Relaxed structures: Sn2Si5C

Films of Sn2Si5C with (010) faces were cut to different thicknesses. Each has the bulk's composition, and bare surfaces. Indices refer to the conventional cell of the ordered crystal (Cm). The in-plane lattice was held at the bulk's, and all atoms relaxed.

Sn2Si5C (Cm), relaxed in r2SCAN:
{"group": "Cm", "cell": {"a": 12.583, "b": 3.871, "c": 6.746, "beta": 99.26}, "sites": [["C", "2a", 0.3046, 0.5, 0.9106], ["Si", "2a", 0.0659, 0, 0.7088], ["Si", "2a", 0.0723, 0.5, 0.1726], ["Si", "2a", 0.1045, 0, 0.3756], ["Si", "2a", 0.1513, 0.5, 0.8734], ["Si", "2a", 0.3751, 0.5, 0.6832], ["Sn", "2a", 0.3106, 0, 0.454], ["Sn", "2a", 0.3656, 0, 0.0717]]}

Sn2Si5C (Cm), relaxed in PBEsol:
{"group": "Cm", "cell": {"a": 12.533, "b": 3.853, "c": 6.732, "beta": 99.26}, "sites": [["C", "2a", 0.3049, 0.5, 0.9111], ["Si", "2a", 0.066, 0, 0.7102], ["Si", "2a", 0.0727, 0.5, 0.1721], ["Si", "2a", 0.1031, 0, 0.3761], ["Si", "2a", 0.1518, 0.5, 0.8737], ["Si", "2a", 0.3754, 0.5, 0.6842], ["Sn", "2a", 0.3104, 0, 0.4526], ["Sn", "2a", 0.3656, 0, 0.0699]]}

The (010) surface of Sn2Si5C (Cm), 3.9 Å film, relaxed in r2SCAN:
16
Lattice="6.7451 -0.0018 0 -2.0234 12.4171 0 0 0 14.9264" pbc="T T F"
Sn 3.467 2.775 5.367
Si 3.912 11.224 6.178
Si 1.377 5.866 6.711
Sn 5.474 1.271 6.764
Si 1.866 1.635 7.043
Si 3.3 4.657 7.19
C 0.329 2.476 7.411
Si -1.007 10.446 7.423
Si 0.005 4.238 7.503
C -0.682 8.685 7.515
Si 2.288 10.865 7.736
Si 0.855 7.843 7.883
Sn 4.462 7.479 8.163
Si 0.365 12.074 8.215
Si 4.924 5.015 8.748
Sn 2.455 8.984 9.559

The (010) surface of Sn2Si5C (Cm), 3.9 Å film, relaxed in PBEsol:
16
Lattice="6.7324 -0.0002 0 -2.0167 12.3699 0 0 0 14.9264" pbc="T T F"
Sn 3.467 2.794 5.385
Si 3.934 11.197 6.113
Si 1.401 5.844 6.714
Sn 5.43 1.257 6.809
Si 1.855 1.626 7.035
Si 3.3 4.612 7.262
C 0.313 2.46 7.425
Si -1.008 10.413 7.409
Si 0.001 4.228 7.518
C -0.695 8.645 7.502
Si 2.292 10.797 7.665
Si 0.846 7.811 7.891
Sn 4.421 7.442 8.118
Si 0.393 12.029 8.212
Si 4.943 5.012 8.813
Sn 2.458 8.979 9.542

The (010) surface of Sn2Si5C (Cm), 5.8 Å film, relaxed in r2SCAN:
24
Lattice="6.7451 -0.0018 0 -2.0234 12.4171 0 0 0 16.8527" pbc="T T F"
Sn 3.071 1.971 5.857
Si 3.908 11.374 6.251
Si 0.772 5.305 6.359
Sn 5.839 1.533 6.745
C -0.378 8.857 6.723
Si 0.913 7.652 6.851
Si 2.835 4.359 6.987
Si -0.835 10.541 7.166
Si 1.998 2.251 8.426
C 0.157 2.547 8.426
Si -0.058 4.44 8.426
Si 4.479 5.228 8.426
Sn 5.219 7.851 8.426
Sn 2.615 8.925 8.426
Si 2.87 11.651 8.426
Si 0.555 12.219 8.426
Si -0.835 10.541 9.687
Si 2.835 4.359 9.866
Si 0.913 7.652 10.002
Sn 5.839 1.533 10.107
C -0.378 8.857 10.13
Si 0.772 5.305 10.494
Si 3.908 11.374 10.602
Sn 3.071 1.971 10.996

The (010) surface of Sn2Si5C (Cm), 5.8 Å film, relaxed in PBEsol:
24
Lattice="6.7324 -0.0002 0 -2.0167 12.3699 0 0 0 16.8527" pbc="T T F"
Sn 3.032 1.843 5.919
Si 3.91 11.348 6.244
Si 0.705 5.248 6.304
Sn 5.858 1.571 6.735
C -0.329 8.825 6.729
Si 0.94 7.576 6.878
Si 2.768 4.32 7.029
Si -0.824 10.497 7.18
Si 1.98 2.343 8.426
C 0.135 2.575 8.426
Si -0.051 4.47 8.426
Si 4.455 5.207 8.426
Sn 5.24 7.833 8.426
Sn 2.622 8.904 8.426
Si 2.919 11.647 8.426
Si 0.607 12.279 8.426
Si -0.824 10.497 9.673
Si 2.768 4.32 9.824
Si 0.94 7.576 9.975
Sn 5.858 1.571 10.118
C -0.329 8.825 10.124
Si 0.705 5.248 10.549
Si 3.91 11.348 10.608
Sn 3.032 1.843 10.933

The (010) surface of Sn2Si5C (Cm), 7.7 Å film, relaxed in r2SCAN:
32
Lattice="6.7451 -0.0018 0 -2.0234 12.4171 0 0 0 18.7791" pbc="T T F"
Sn 3.117 2.217 5.981
Si 3.754 11.401 6.137
Si 0.977 5.389 6.466
C -0.611 8.755 6.736
Si 0.824 7.716 6.802
Sn 5.761 1.464 6.911
Si -0.975 10.493 6.929
Si 3.083 4.602 6.984
Si 2.576 11.363 8.248
Si 1.973 1.706 8.386
Sn 5.026 7.848 8.366
Sn 2.445 8.789 8.383
Si 0.246 11.754 8.438
C 0.252 2.425 8.518
Si 0.183 4.314 8.476
Si 4.758 5.296 8.466
Si 1.258 5.545 10.341
C -0.76 8.633 10.261
Si -0.828 10.523 10.303
Si 3.747 11.505 10.313
Sn 6.038 1.64 10.413
Sn 3.456 2.58 10.396
Si 0.962 7.915 10.394
Si 3.588 5.155 10.531
Si 0.036 4.284 11.85
Si 2.071 10.81 11.795
Sn 4.749 7.672 11.868
Si 1.836 1.508 11.977
C 0.401 2.547 12.043
Si -0.035 11.598 12.313
Si 4.766 5.192 12.643
Sn 2.105 8.425 12.798

The (010) surface of Sn2Si5C (Cm), 7.7 Å film, relaxed in PBEsol:
32
Lattice="6.7324 -0.0002 0 -2.0167 12.3699 0 0 0 18.7791" pbc="T T F"
Sn 3.096 2.129 5.982
Si 3.751 11.363 6.09
Si 0.961 5.338 6.52
C -0.574 8.732 6.755
Sn 5.768 1.473 6.916
Si 0.853 7.676 6.855
Si -0.986 10.465 6.947
Si 3.038 4.478 7.078
Si 2.582 11.42 8.199
Sn 5.022 7.802 8.348
Si 1.974 1.741 8.413
Sn 2.47 8.835 8.392
Si 0.253 11.746 8.426
Si 0.174 4.29 8.54
Si 4.733 5.249 8.508
C 0.236 2.408 8.551
C -0.772 8.593 10.228
Si -0.834 10.475 10.239
Si 3.724 11.434 10.271
Sn 6.03 1.617 10.431
Sn 3.478 2.65 10.387
Si 1.261 5.561 10.353
Si 0.965 7.926 10.366
Si 3.591 5.235 10.58
Si 2.029 10.663 11.701
Si 0.022 4.28 11.832
Si 1.862 1.491 11.924
Sn 4.76 7.658 11.863
C 0.435 2.547 12.024
Si -0.048 11.523 12.259
Si 4.76 5.178 12.689
Sn 2.087 8.314 12.797

The (010) surface of Sn2Si5C (Cm), 9.6 Å film, relaxed in r2SCAN:
40
Lattice="6.7451 -0.0018 0 -2.0234 12.4171 0 0 0 20.7054" pbc="T T F"
Sn 3.118 2.235 5.876
Si 3.749 11.373 6.197
Si 0.919 5.368 6.35
C -0.66 8.708 6.814
Sn 5.72 1.458 6.906
Si 3.03 4.615 6.897
Si 0.756 7.649 6.855
Si -1 10.445 7
Si 1.984 1.703 8.272
Si 2.611 11.353 8.338
C 0.265 2.464 8.45
Si 0.154 4.353 8.395
Si 4.695 5.283 8.405
Sn 2.439 8.775 8.352
Si 0.268 11.758 8.43
Sn 5.023 7.85 8.52
Sn 6.109 1.72 10.353
Sn 3.367 2.339 10.353
Si 3.393 4.894 10.353
Si 1.078 5.421 10.353
Si 0.981 7.829 10.353
C -0.688 8.676 10.353
Si -0.745 10.589 10.353
Si 3.839 11.582 10.353
Sn 5.023 7.85 12.185
C 0.265 2.464 12.256
Si 0.154 4.353 12.31
Si 4.695 5.283 12.301
Si 0.268 11.758 12.276
Si 1.984 1.703 12.433
Sn 2.439 8.775 12.354
Si 2.611 11.353 12.367
Si -1 10.445 13.705
Sn 5.72 1.458 13.8
Si 3.03 4.615 13.808
Si 0.756 7.649 13.851
C -0.66 8.708 13.892
Si 0.919 5.368 14.355
Si 3.749 11.373 14.509
Sn 3.118 2.235 14.83

The (010) surface of Sn2Si5C (Cm), 9.6 Å film, relaxed in PBEsol:
40
Lattice="6.7324 -0.0002 0 -2.0167 12.3699 0 0 0 20.7054" pbc="T T F"
Sn 3.106 2.194 5.871
Si 3.723 11.323 6.196
Si 0.902 5.309 6.319
C -0.617 8.69 6.827
Sn 5.697 1.455 6.942
Si 0.759 7.574 6.906
Si 2.993 4.549 6.955
Si -1.02 10.413 7.042
Si 1.985 1.723 8.266
Si 2.602 11.37 8.344
Si 0.168 4.347 8.396
Si 4.688 5.257 8.409
Sn 2.447 8.78 8.36
C 0.265 2.463 8.457
Sn 5.038 7.827 8.532
Si 0.256 11.738 8.456
Sn 6.124 1.712 10.353
Sn 3.381 2.316 10.353
Si 3.388 4.883 10.353
Si 1.074 5.408 10.353
Si 0.997 7.803 10.353
C -0.67 8.645 10.353
Si -0.738 10.547 10.353
Si 3.837 11.528 10.353
C 0.265 2.463 12.249
Sn 5.038 7.827 12.174
Si 0.256 11.738 12.25
Si 0.168 4.347 12.309
Si 4.688 5.257 12.297
Sn 2.447 8.78 12.346
Si 1.985 1.723 12.439
Si 2.602 11.37 12.361
Si -1.02 10.413 13.663
Sn 5.697 1.455 13.763
Si 2.993 4.549 13.751
Si 0.759 7.574 13.799
C -0.617 8.69 13.879
Si 0.902 5.309 14.386
Si 3.723 11.323 14.509
Sn 3.106 2.194 14.835
